Relaxed structures: La3Y6In9BiTe17

A second Bi atom was put on Te sites at different distances from the first, in Bi-doped LaY2In3Te6. All runs used one cell of 36 atoms, in which the atoms and the lattice relaxed.

La3Y6In9BiTe17 (P1), relaxed in r2SCAN:
36
Lattice="1.3074 -6.7247 7.9981 1.303 6.7324 8.0051 -10.3643 0.0076 7.9905" pbc="T T T"
In -1.276 -2.202 4.014
In -5.189 0.014 4.019
Te -0.045 -4.401 6.207
Te -3.922 -2.312 6.205
Te -7.663 0.017 6.249
Te 0.104 0.003 6.229
Te -3.918 2.326 6.216
Te -0.055 4.402 6.203
Y -2.589 -4.478 7.999
Y 1.298 -2.24 8.017
La -2.574 0.012 7.999
Y -6.461 2.251 8.02
Y 1.303 2.254 7.993
Y -2.58 4.485 8.008
Te -1.263 -2.317 9.81
Te -5.251 -0.01 9.783
Te -1.237 2.329 9.803
In -7.822 0.087 11.836
In 0.122 -4.501 11.857
In -3.899 -2.223 12.024
In 0.021 0.001 12.025
In -3.892 2.226 12.008
Te -6.512 -2.335 14.231
Te -2.488 0.005 14.238
Te -6.514 2.343 14.201
La -5.183 0.009 15.99
Y -5.172 4.491 15.998
La -9.059 6.73 15.992
Te -3.816 -2.294 17.805
Te -7.859 0.026 17.763
Te -0.078 0.017 17.78
Te -3.83 2.325 17.795
Te -7.713 4.409 17.797
Bi -7.728 -4.415 17.882
In -6.497 -2.264 19.872
In -6.455 2.224 20.029

La3Y6In9BiTe17 (P1), relaxed in PBEsol:
36
Lattice="1.2735 -6.5617 7.8958 1.2692 6.5678 7.9015 -10.1122 0.0068 7.8904" pbc="T T T"
In -1.185 2.153 3.85
In -1.249 -2.134 3.957
In -5.063 0.009 3.962
Te -0.046 -4.299 6.085
Te -3.829 -2.254 6.082
Te -7.484 0.007 6.124
Te 0.103 0.004 6.108
Te -3.816 2.267 6.084
Te -0.051 4.299 6.08
Y -2.526 -4.365 7.895
Y 1.265 -2.191 7.913
La -2.514 0.008 7.894
Y -6.308 2.201 7.907
Y 1.27 2.203 7.893
Y -2.519 4.373 7.904
La 1.27 6.56 7.904
Te -1.236 -2.256 9.724
Te -5.123 -0.007 9.688
Te -1.212 2.268 9.717
In -7.614 0.059 11.735
In -3.797 2.153 11.85
In -3.803 -2.148 11.862
In 0.015 0.002 11.863
Te -6.359 -2.264 13.995
Te -2.433 0.004 14.016
Te -6.36 2.28 13.977
La -5.059 0.006 15.789
Y -5.048 4.377 15.795
Te -3.726 -2.24 17.612
Te -7.67 0.026 17.576
Te -0.082 0.015 17.59
Te -3.74 2.264 17.609
Te -7.527 4.302 17.612
Bi -7.536 -4.309 17.684
In -6.33 -2.178 19.65
In -6.306 2.15 19.764

La3Y6In9Bi2Te16 (P1), close pair, relaxed in r2SCAN:
36
Lattice="1.3191 -6.7227 7.9398 1.3078 6.7488 7.9631 -10.3535 0.0228 7.9281" pbc="T T T"
La 0 -0.018 0.028
In -1.287 -2.215 4.002
In -5.189 0.014 4.009
Te -0.024 -4.406 6.177
Te -3.912 -2.303 6.172
Te -7.655 0.029 6.221
Te 0.162 0.005 6.165
Te -3.936 2.353 6.178
Te -0.04 4.424 6.177
La -2.544 0.025 7.927
Y 1.299 -2.229 7.969
Y -2.582 4.504 7.958
Te -1.228 2.341 9.747
Te -1.258 -2.312 9.763
Bi -5.218 0.004 9.819
In -7.72 0.139 11.592
In 0.094 -4.482 11.807
In -3.929 -2.153 11.808
In -3.899 2.193 11.808
In 0.027 0.02 11.953
Te -6.517 -2.314 14.114
Te -2.469 0.026 14.125
Te -6.506 2.37 14.09
Y -5.132 -4.427 15.904
La -5.168 0.032 15.853
Y -9.037 2.287 15.881
Y -1.276 2.273 15.904
Y -5.151 4.492 15.907
Te -3.804 -2.247 17.695
Te -7.83 0.041 17.653
Te -0.073 0.032 17.679
Te -3.817 2.317 17.697
Te -7.693 4.429 17.717
Bi -7.709 -4.386 17.801
In -6.456 -2.219 19.777
In -6.426 2.231 19.918

La3Y6In9Bi2Te16 (P1), close pair, relaxed in PBEsol:
36
Lattice="1.2872 -6.5661 7.846 1.269 6.5749 7.8561 -10.0987 0.0201 7.832" pbc="T T T"
La 0.004 -0.01 0.045
In -1.252 -2.159 3.944
In -5.062 0.011 3.953
Te -3.823 -2.267 6.039
Te 0.167 -0.001 6.036
Te -0.023 -4.319 6.056
Te -7.479 0.012 6.092
Te -0.036 4.32 6.055
Y -2.515 -4.366 7.846
La -2.492 0.02 7.808
Y 1.269 -2.195 7.866
Y -2.522 4.384 7.857
Te -1.232 -2.243 9.663
Bi -5.089 0.001 9.706
Te -1.202 2.267 9.655
In -7.54 0.093 11.553
In 0.058 -4.381 11.697
In -3.816 -2.101 11.689
In -3.797 2.125 11.683
In 0.02 0.007 11.789
Te -2.556 -4.264 13.889
Te -6.351 -2.254 13.881
Te -2.415 0.011 13.911
Te -6.346 2.294 13.864
Y -5.016 -4.326 15.703
La -5.042 0.016 15.663
Y -8.818 2.225 15.683
Y -5.029 4.365 15.704
Te -3.713 -2.205 17.52
Te -7.638 0.033 17.475
Te -0.08 0.016 17.499
Te -3.727 2.244 17.515
Te -7.509 4.3 17.528
Bi -7.524 -4.277 17.612
In -6.297 -2.153 19.554
In -6.278 2.145 19.654

La3Y6In9Bi2Te16 (P1), middle pair, relaxed in r2SCAN:
36
Lattice="1.3095 -6.7305 7.9609 1.2783 6.7242 7.9606 -10.3883 0.0239 7.968" pbc="T T T"
La 0 0 0
In -1.283 -2.206 3.969
In -5.194 0.012 3.984
Bi -0.062 4.411 6.06
Te -0.051 -4.405 6.182
Te -3.925 -2.311 6.174
Te -7.706 -0.005 6.18
Te 0.097 0.002 6.168
Te -3.933 2.332 6.166
Y -6.469 2.239 7.939
Y -2.598 -4.472 7.979
Y 1.276 -2.231 7.96
La -2.58 0.02 7.952
Te -5.266 0.001 9.714
Te -1.248 2.353 9.723
Te -1.263 -2.316 9.773
In -7.817 0.06 11.808
In 0.235 -4.386 11.869
In -3.894 2.231 11.93
In -3.907 -2.213 11.959
In -8.034 4.404 12.021
In 0.017 -0.042 12.081
Te -6.537 2.333 14.116
Te -6.552 -2.335 14.167
Te -2.534 0.016 14.176
La -5.221 -0.003 15.937
Y -9.077 2.249 15.929
Y -5.203 4.49 15.911
Y -1.331 -2.221 15.95
Te -3.867 -2.315 17.724
Te -7.897 0.016 17.721
Te -0.095 0.023 17.71
Te -3.875 2.328 17.715
Te -7.749 4.422 17.707
Bi -7.739 -4.393 17.829
In -6.518 2.224 19.92

La3Y6In9Bi2Te16 (P1), middle pair, relaxed in PBEsol:
36
Lattice="1.2809 -6.5596 7.862 1.2525 6.5637 7.87 -10.1235 0.0267 7.8656" pbc="T T T"
La 0 0 0
In -1.245 -2.134 3.921
In -5.061 0.013 3.933
In -1.109 2.233 3.885
Te -3.823 2.278 6.045
Bi -0.062 4.31 5.972
Te -0.048 -4.295 6.058
Te -3.824 -2.245 6.052
Te -7.507 -0.007 6.061
Te 0.108 0.001 6.057
Y -6.309 2.195 7.836
Y -2.53 -4.353 7.873
Y 1.249 -2.181 7.866
La -2.509 0.024 7.852
Y -2.562 4.395 7.9
Te -5.128 0.008 9.631
Te -1.232 -2.248 9.691
Te -1.209 2.283 9.664
In -7.606 0.055 11.692
In -3.804 -2.13 11.808
In -3.786 2.161 11.79
In 0.016 -0.024 11.905
Te -6.381 -2.253 13.933
Te -6.359 2.279 13.907
Te -2.463 0.022 13.967
La -5.081 0.007 15.746
Y -8.84 2.212 15.732
Y -5.061 4.383 15.724
Te -7.698 0.029 17.541
Te -0.083 0.037 17.537
Te -3.766 2.276 17.546
Te -7.542 4.326 17.539
Bi -7.529 -4.28 17.626
Te -3.767 -2.248 17.552
In -6.479 -2.201 19.713
In -6.345 2.165 19.676

La3Y6In9Bi2Te16 (P1), far pair, relaxed in r2SCAN:
36
Lattice="1.3346 -6.7311 7.9626 1.3345 6.7313 7.9626 -10.3284 0.0001 7.9083" pbc="T T T"
In -1.277 -2.21 3.972
In -5.124 0.063 4.111
Bi -3.825 2.301 6.007
Te -3.893 -2.331 6.148
Te -0.002 4.406 6.135
Te -0.022 -4.403 6.169
Te -7.645 0.003 6.168
Te 0.143 0.003 6.175
La -2.536 -0.014 7.948
Y -6.441 2.238 7.926
Y -2.559 -4.481 7.966
Y 1.315 -2.232 7.969
La 1.317 6.717 7.959
Te -5.236 0.003 9.684
Te -1.197 2.328 9.738
Te -1.216 -2.325 9.772
In -7.758 0.063 11.741
In 0.058 -4.478 11.935
In 0.058 0.023 11.935
In -3.843 2.216 11.9
In -3.825 -2.281 12.04
Te -6.455 -2.347 14.12
Te -2.42 0.016 14.14
Te -6.437 2.327 14.089
Y -8.988 2.25 15.849
Y -1.199 -2.232 15.9
La -5.106 -0.007 15.889
Y -5.106 4.483 15.889
Te -7.792 0.016 17.638
Te -3.757 -2.347 17.658
Te -0.027 0.003 17.695
Te -3.775 2.327 17.689
Te -7.654 4.401 17.668
Bi -7.722 -4.43 17.808
In -6.387 -2.281 19.737
In -6.369 2.216 19.878

La3Y6In9Bi2Te16 (P1), far pair, relaxed in PBEsol:
36
Lattice="1.2888 -6.5628 7.8672 1.2888 6.5628 7.8672 -10.0936 0 7.8335" pbc="T T T"
In -1.253 -2.138 3.928
In -1.252 2.17 3.929
In -5.03 0.039 4.026
Te -3.817 -2.269 6.038
Te -0.008 4.303 6.027
Te -0.036 -4.299 6.056
Te -7.485 -0.007 6.069
Te 0.136 0.004 6.062
La -2.487 -0.009 7.847
Y -6.299 2.189 7.845
Y -2.513 -4.362 7.87
Y 1.27 -2.182 7.873
Y -2.486 4.381 7.851
La 1.271 6.553 7.876
Te -5.113 -0.007 9.62
Te -1.209 -2.259 9.696
Te -1.18 2.264 9.667
In -7.569 0.039 11.663
In 0.036 0.013 11.795
In -3.761 2.14 11.769
In -3.763 -2.188 11.868
Bi -2.482 -4.314 13.79
Te -6.335 -2.274 13.914
Te -2.391 0.015 13.939
Te -6.313 2.264 13.893
La -5.011 -0.01 15.712
Y -8.797 2.2 15.687
Y -5.011 4.367 15.712
Te -3.687 -2.274 17.51
Te -7.63 0.015 17.485
Te -0.063 0.004 17.528
Te -3.708 2.264 17.531
Te -7.494 4.294 17.518
Bi -7.539 -4.314 17.634
In -6.258 -2.188 19.556
In -6.26 2.14 19.655
